Relaxed structures: LiMoS2

One point defect at a time was put into LiMoS2: Mo-on-Li antisite (site 1 of 2); S-on-Li antisite (site 2 of 2); S vacancy (site 2 of 4). The perfect cell has 32 atoms. Its lattice was held, and the atoms relaxed.

LiMoS2 (P-1), relaxed in r2SCAN:
{"group": "P-1", "cell": {"a": 6.262, "b": 6.645, "c": 6.775, "alpha": 61.05, "beta": 89.87, "gamma": 89.76}, "sites": [["Li", "2i", 0.0094, 0.4817, 0.2903], ["Li", "2i", 0.0213, 0.9904, 0.2594], ["Mo", "2i", 0.4965, 0.9421, 0.8081], ["Mo", "2i", 0.4999, 0.508, 0.7911], ["S", "2i", 0.2272, 0.6558, 0.9309], ["S", "2i", 0.2545, 0.1817, 0.8958], ["S", "2i", 0.2804, 0.1534, 0.4294], ["S", "2i", 0.3001, 0.6779, 0.4091]]}

LiMoS2 (P-1), relaxed in PBEsol:
{"group": "P-1", "cell": {"a": 6.194, "b": 6.578, "c": 6.704, "alpha": 61.14, "beta": 89.89, "gamma": 89.72}, "sites": [["Li", "2i", 0.0098, 0.4788, 0.2933], ["Li", "2i", 0.0213, 0.991, 0.2592], ["Mo", "2i", 0.4956, 0.9432, 0.8081], ["Mo", "2i", 0.4996, 0.5086, 0.7893], ["S", "2i", 0.2248, 0.6551, 0.9322], ["S", "2i", 0.2522, 0.1836, 0.894], ["S", "2i", 0.2821, 0.1509, 0.4329], ["S", "2i", 0.3031, 0.6784, 0.4092]]}

LiMoS2 (P-1), relaxed in r2SCAN+rVV10:
{"group": "P-1", "cell": {"a": 6.223, "b": 6.625, "c": 6.753, "alpha": 61.05, "beta": 89.87, "gamma": 89.74}, "sites": [["Li", "2i", 0.0088, 0.4808, 0.292], ["Li", "2i", 0.0203, 0.9905, 0.2597], ["Mo", "2i", 0.4964, 0.9422, 0.808], ["Mo", "2i", 0.4997, 0.5081, 0.7907], ["S", "2i", 0.2253, 0.6556, 0.9313], ["S", "2i", 0.2525, 0.1818, 0.8956], ["S", "2i", 0.2792, 0.153, 0.4301], ["S", "2i", 0.2991, 0.678, 0.4092]]}

A neutral Mo-on-Li antisite (site 1 of 2) in LiMoS2 (P-1), 32-atom cell, spin-polarized, relaxed in r2SCAN:
32
Lattice="0.0121 3.3673 -5.9266 6.2364 -6.6422 -0.0023 -6.2875 -6.6467 -0.0032" pbc="T T T"
S -1.435 -7.384 -5.48
S -1.401 -0.779 -5.526
S -1.587 -4.187 -5.3
S 4.668 -4.125 -5.318
Mo -3.105 -2.266 -4.777
Mo 3.148 -2.27 -4.775
Mo -3.2 -5.973 -4.678
Mo 3.156 -5.955 -4.693
Li 0.09 -9.111 -4.39
Li 0.1 -2.526 -4.373
Mo 0.012 -5.754 -4.301
Li 0.062 0.866 -4.202
S -4.415 -4.069 -3.49
S 1.823 -4.136 -3.504
S 1.692 -7.446 -3.414
S 1.744 -0.872 -3.361
S -1.792 -9.088 -2.542
S -1.864 -5.833 -2.475
S -1.791 -2.417 -2.542
S 4.372 -5.838 -2.415
Li -0.082 -4.181 -1.772
Li -0.093 -10.799 -1.723
Li -0.137 -7.397 -1.601
Li -0.133 -0.793 -1.54
Mo -3.149 -3.957 -1.226
Mo 3.115 -3.951 -1.22
Mo -3.173 -7.669 -1.14
Mo 3.079 -7.636 -1.123
S -4.671 -5.781 -0.611
S 1.575 -5.775 -0.596
S 1.37 -9.137 -0.383
S 1.398 -2.507 -0.423

A neutral Mo-on-Li antisite (site 1 of 2) in LiMoS2 (P-1), 32-atom cell, spin-polarized, relaxed in PBEsol:
32
Lattice="0.0151 3.339 -5.873 6.167 -6.574 0.0015 -6.2215 -6.5821 0.0051" pbc="T T T"
S -1.37 -0.763 -5.478
S -1.401 -7.31 -5.425
S 4.627 -4.086 -5.258
S -1.552 -4.146 -5.233
Mo 3.12 -2.251 -4.73
Mo -3.066 -2.248 -4.727
Mo -3.154 -5.908 -4.613
Mo 3.114 -5.889 -4.634
Li 0.091 -9.014 -4.34
Li 0.106 -2.492 -4.326
Mo 0.013 -5.698 -4.229
Li 0.068 0.854 -4.149
S 1.813 -4.095 -3.465
S 1.679 -7.369 -3.358
S -4.347 -4.025 -3.45
S 1.742 -0.864 -3.306
S -1.781 -8.992 -2.534
S -1.854 -5.769 -2.451
S -1.784 -2.388 -2.532
S 4.302 -5.781 -2.388
Li -0.084 -4.124 -1.76
Li -0.098 -10.687 -1.716
Li -0.141 -7.323 -1.583
Li -0.138 -0.787 -1.526
Mo -3.121 -3.921 -1.218
Mo 3.082 -3.91 -1.218
Mo -3.135 -7.583 -1.122
Mo 3.029 -7.552 -1.109
S -4.634 -5.724 -0.611
S 1.539 -5.705 -0.597
S 1.33 -9.047 -0.368
S 1.374 -2.478 -0.41

A neutral Mo-on-Li antisite (site 1 of 2) in LiMoS2 (P-1), 32-atom cell, spin-polarized, relaxed in r2SCAN+rVV10:
32
Lattice="0.0128 3.3576 -5.9079 6.1968 -6.6213 -0.0021 -6.2499 -6.6279 -0.0025" pbc="T T T"
S -1.418 -7.364 -5.464
S -1.379 -0.777 -5.509
S -1.571 -4.173 -5.283
S 4.652 -4.111 -5.3
Mo -3.084 -2.26 -4.762
Mo 3.128 -2.265 -4.76
Mo -3.182 -5.956 -4.662
Mo 3.137 -5.935 -4.677
Li 0.089 -9.085 -4.372
Li 0.099 -2.517 -4.356
Mo 0.012 -5.737 -4.277
Li 0.06 0.866 -4.182
S -4.394 -4.057 -3.478
S 1.81 -4.123 -3.489
S 1.679 -7.426 -3.395
S 1.723 -0.868 -3.35
S -1.775 -9.059 -2.537
S -1.853 -5.815 -2.466
S -1.769 -2.412 -2.536
S 4.352 -5.818 -2.409
Li -0.081 -4.167 -1.767
Li -0.093 -10.766 -1.722
Li -0.139 -7.377 -1.591
Li -0.13 -0.789 -1.539
Mo -3.13 -3.947 -1.223
Mo 3.094 -3.939 -1.218
Mo -3.158 -7.646 -1.138
Mo 3.06 -7.612 -1.122
S -4.657 -5.763 -0.61
S 1.552 -5.758 -0.597
S 1.35 -9.109 -0.384
S 1.374 -2.499 -0.422

A neutral S-on-Li antisite (site 2 of 2) in LiMoS2 (P-1), 32-atom cell, relaxed in r2SCAN:
32
Lattice="0.0121 3.3673 -5.9266 6.2364 -6.6422 -0.0023 -6.2875 -6.6467 -0.0032" pbc="T T T"
S -1.336 -7.285 -5.517
S -1.695 -4.018 -5.451
S -1.528 -0.799 -5.534
S 4.732 -4.16 -5.402
Mo -3.111 -5.876 -4.757
Mo -3.236 -2.245 -4.833
Mo 3.312 -2.183 -4.847
Mo 3.118 -5.931 -4.729
Li 0.072 -9.089 -4.403
Li 0.077 0.807 -4.281
Li -0.097 -5.658 -4.158
S -4.498 -4.068 -3.542
S 2.267 -3.957 -3.515
S 1.85 -0.802 -3.507
S 1.662 -7.374 -3.388
S 0.307 -3.468 -3.432
S -2.033 -2.391 -2.587
S -1.707 -8.952 -2.544
S 4.433 -5.85 -2.47
S -1.997 -5.776 -2.433
Li -0.083 -1.103 -1.922
Li -0.092 -10.776 -1.801
Li -0.17 -7.319 -1.499
Li -0.19 -4.403 -1.45
Mo -3.276 -7.587 -1.199
Mo -3.285 -3.935 -1.237
Mo 3.244 -3.902 -1.238
Mo 3.035 -7.591 -1.12
S -4.837 -5.767 -0.656
S 1.672 -5.682 -0.615
S 1.445 -2.561 -0.476
S 1.321 -9.046 -0.368

A neutral S-on-Li antisite (site 2 of 2) in LiMoS2 (P-1), 32-atom cell, relaxed in PBEsol:
32
Lattice="0.0151 3.339 -5.873 6.167 -6.574 0.0015 -6.2215 -6.5821 0.0051" pbc="T T T"
S -1.285 -7.208 -5.466
S -1.515 -0.792 -5.477
S -1.636 -3.966 -5.401
S 4.69 -4.137 -5.339
Mo -3.211 -2.242 -4.792
Mo 3.294 -2.17 -4.804
Mo 3.065 -5.87 -4.67
Mo -3.048 -5.805 -4.703
Li 0.067 -8.999 -4.354
Li 0.08 0.778 -4.233
Li -0.066 -5.532 -4.085
S -4.429 -4.042 -3.508
S 2.215 -3.903 -3.481
S 1.85 -0.792 -3.47
S 1.648 -7.314 -3.329
S 0.234 -3.287 -3.313
S -2.023 -2.394 -2.606
S -1.699 -8.866 -2.536
S 4.352 -5.801 -2.448
S -1.971 -5.719 -2.41
Li -0.079 -1.063 -1.854
Li -0.097 -10.658 -1.796
Li -0.159 -7.245 -1.499
Li -0.185 -4.366 -1.41
Mo -3.241 -7.512 -1.188
Mo -3.258 -3.913 -1.237
Mo 3.216 -3.871 -1.239
Mo 3.005 -7.523 -1.117
S -4.81 -5.723 -0.666
S 1.651 -5.628 -0.608
S 1.431 -2.546 -0.456
S 1.286 -8.964 -0.367

A neutral S-on-Li antisite (site 2 of 2) in LiMoS2 (P-1), 32-atom cell, relaxed in r2SCAN+rVV10:
32
Lattice="0.0128 3.3576 -5.9079 6.1968 -6.6213 -0.0021 -6.2499 -6.6279 -0.0025" pbc="T T T"
S -1.313 -7.265 -5.498
S -1.508 -0.804 -5.51
S 4.716 -4.15 -5.387
S -1.671 -4.007 -5.44
Mo -3.219 -2.245 -4.818
Mo 3.295 -2.178 -4.834
Mo -3.088 -5.857 -4.743
Mo 3.097 -5.916 -4.714
Li 0.066 -9.063 -4.385
Li 0.074 0.802 -4.263
Li -0.088 -5.632 -4.136
S -4.478 -4.06 -3.529
S 2.25 -3.944 -3.504
S 1.831 -0.799 -3.498
S 1.64 -7.353 -3.372
S 0.292 -3.43 -3.413
S -2.016 -2.388 -2.584
S -1.69 -8.929 -2.541
S 4.409 -5.833 -2.463
S -1.975 -5.76 -2.428
Li -0.082 -1.084 -1.903
Li -0.093 -10.741 -1.8
Li -0.164 -7.292 -1.5
Li -0.189 -4.384 -1.445
Mo -3.259 -7.566 -1.199
Mo -3.265 -3.93 -1.234
Mo 3.224 -3.893 -1.233
Mo 3.015 -7.569 -1.117
S -4.825 -5.755 -0.655
S 1.648 -5.668 -0.609
S 1.426 -2.555 -0.475
S 1.299 -9.019 -0.368

A neutral S vacancy (site 2 of 4) in LiMoS2 (P-1), 32-atom cell, relaxed in r2SCAN:
31
Lattice="0.0121 3.3673 -5.9266 6.2364 -6.6422 -0.0023 -6.2875 -6.6467 -0.0032" pbc="T T T"
S -1.435 -7.419 -5.512
S -1.429 -0.775 -5.526
S -1.628 -4.127 -5.32
S 4.658 -4.128 -5.315
Mo 3.157 -2.263 -4.824
Mo -3.14 -2.242 -4.767
Mo -3.146 -5.988 -4.706
Mo 3.109 -5.944 -4.705
Li 0.099 -9.124 -4.375
Li 0.064 -2.508 -4.336
Li 0.015 -5.776 -4.223
Li 0.062 0.894 -4.233
S -4.398 -4.081 -3.509
S 1.84 -4.102 -3.489
S 1.736 -0.883 -3.44
S 1.717 -7.426 -3.346
S -1.774 -9.093 -2.529
S -1.772 -2.407 -2.513
S -1.904 -5.85 -2.41
S 4.361 -5.845 -2.444
Li -0.054 -10.782 -1.707
Li -0.087 -4.147 -1.722
Li -0.16 -7.449 -1.544
Li -0.103 -0.805 -1.513
Mo 3.158 -4.028 -1.258
Mo -3.183 -7.697 -1.155
Mo 3.087 -7.56 -1.151
Mo -3.162 -3.945 -1.239
S -4.695 -5.792 -0.613
S 1.393 -9.075 -0.423
S 1.432 -2.61 -0.434

A neutral S vacancy (site 2 of 4) in LiMoS2 (P-1), 32-atom cell, relaxed in PBEsol:
31
Lattice="0.0151 3.339 -5.873 6.167 -6.574 0.0015 -6.2215 -6.5821 0.0051" pbc="T T T"
S -1.408 -7.341 -5.458
S -1.398 -0.763 -5.484
S -1.601 -4.089 -5.25
S 4.622 -4.084 -5.252
Mo 3.126 -2.245 -4.758
Mo -3.1 -2.223 -4.72
Mo -3.114 -5.924 -4.641
Mo 3.079 -5.879 -4.65
Li 0.098 -9.021 -4.321
Li 0.082 -2.477 -4.32
Li 0.016 -5.723 -4.167
Li 0.067 0.882 -4.176
S 1.841 -4.054 -3.455
S -4.332 -4.034 -3.472
S 1.725 -0.871 -3.375
S 1.711 -7.349 -3.29
S -1.773 -8.99 -2.517
S -1.764 -2.378 -2.507
S -1.909 -5.795 -2.38
S 4.304 -5.788 -2.426
Li -0.065 -10.665 -1.698
Li -0.082 -4.115 -1.713
Li -0.158 -7.358 -1.513
Li -0.105 -0.802 -1.5
Mo 3.12 -3.987 -1.257
Mo -3.131 -3.906 -1.236
Mo -3.163 -7.612 -1.132
Mo 3.046 -7.473 -1.134
S -4.661 -5.727 -0.611
S 1.36 -8.985 -0.407
S 1.397 -2.588 -0.421

A neutral S vacancy (site 2 of 4) in LiMoS2 (P-1), 32-atom cell, relaxed in r2SCAN+rVV10:
31
Lattice="0.0128 3.3576 -5.9079 6.1968 -6.6213 -0.0021 -6.2499 -6.6279 -0.0025" pbc="T T T"
S -1.417 -7.398 -5.495
S -1.408 -0.774 -5.511
S -1.608 -4.115 -5.302
S 4.64 -4.115 -5.297
Mo 3.137 -2.257 -4.808
Mo -3.12 -2.236 -4.751
Mo -3.128 -5.969 -4.69
Mo 3.09 -5.926 -4.689
Li 0.095 -9.096 -4.357
Li 0.064 -2.501 -4.325
Li 0.012 -5.757 -4.203
Li 0.061 0.892 -4.214
S -4.378 -4.069 -3.497
S 1.822 -4.089 -3.479
S 1.717 -0.879 -3.424
S 1.698 -7.403 -3.332
S -1.761 -9.063 -2.526
S -1.754 -2.4 -2.507
S -1.888 -5.834 -2.402
S 4.342 -5.827 -2.438
Li -0.056 -10.749 -1.707
Li -0.081 -4.144 -1.719
Li -0.156 -7.419 -1.536
Li -0.101 -0.802 -1.51
Mo 3.135 -4.016 -1.256
Mo -3.168 -7.673 -1.15
Mo -3.143 -3.934 -1.236
Mo 3.065 -7.535 -1.147
S -4.679 -5.773 -0.611
S 1.37 -9.048 -0.419
S 1.409 -2.602 -0.431
